Relaxed structures: MgCo2

In MgCo2, one Co atom in 24 (site 2 of 2) was replaced by Ni or Pt. All runs used one cell of 36 atoms, in which the atoms and the lattice relaxed.

MgCo2 (P63/mmc), spin-polarized, relaxed in PBEsol:
{"group": "P6_3/mmc", "cell": {"a": 4.745, "c": 7.77}, "sites": [["Co", "2a", 0, 0, 0], ["Co", "6h", 0.1705, 0.341, 0.75], ["Mg", "4f", "1/3", "2/3", 0.0635]]}

Ni substituting for Co (site 2 of 2) in MgCo2 (P63/mmc), 1 in 24, spin-polarized, relaxed in PBEsol:
{"group": "Amm2", "cell": {"a": 7.759, "b": 14.196, "c": 8.255}, "sites": [["Co", "2a", 0, 0, 0.8289], ["Co", "4c", 0.2487, 0, 0.9955], ["Co", "4d", 0, 0.0816, 0.585], ["Co", "4d", 0, 0.0853, 0.086], ["Co", "4d", 0, 0.1666, 0.3299], ["Co", "4d", 0, 0.248, 0.0856], ["Co", "4e", 0.5, 0.0807, 0.42], ["Co", "4e", 0.5, 0.0845, 0.914], ["Co", "4e", 0.5, 0.1681, 0.6715], ["Co", "4e", 0.5, 0.2476, 0.9148], ["Co", "8f", 0.2508, 0.1666, 0.4993], ["Mg", "4c", 0.1868, 0, 0.3332], ["Mg", "4c", 0.3133, 0, 0.6667], ["Mg", "8f", 0.1865, 0.167, 0.8332], ["Mg", "8f", 0.314, 0.1657, 0.1662], ["Ni", "2b", 0.5, 0, 0.1718]]}

Pt substituting for Co (site 2 of 2) in MgCo2 (P63/mmc), 1 in 24, spin-polarized, relaxed in PBEsol:
{"group": "Amm2", "cell": {"a": 7.77, "b": 14.222, "c": 8.351}, "sites": [["Co", "2b", 0.5, 0, 0.825], ["Co", "4c", 0.2575, 0, 0.9889], ["Co", "4d", 0, 0.0829, 0.4306], ["Co", "4d", 0, 0.0854, 0.9068], ["Co", "4d", 0, 0.1695, 0.6719], ["Co", "4d", 0, 0.2478, 0.9158], ["Co", "4e", 0.5, 0.0818, 0.5848], ["Co", "4e", 0.5, 0.0855, 0.0859], ["Co", "4e", 0.5, 0.1665, 0.3297], ["Co", "4e", 0.5, 0.2474, 0.0861], ["Co", "8f", 0.252, 0.1675, 0.5], ["Mg", "4c", 0.1875, 0, 0.6667], ["Mg", "4c", 0.315, 0, 0.3351], ["Mg", "8f", 0.1872, 0.1662, 0.1661], ["Mg", "8f", 0.3138, 0.1673, 0.8328], ["Pt", "2a", 0, 0, 0.1741]]}
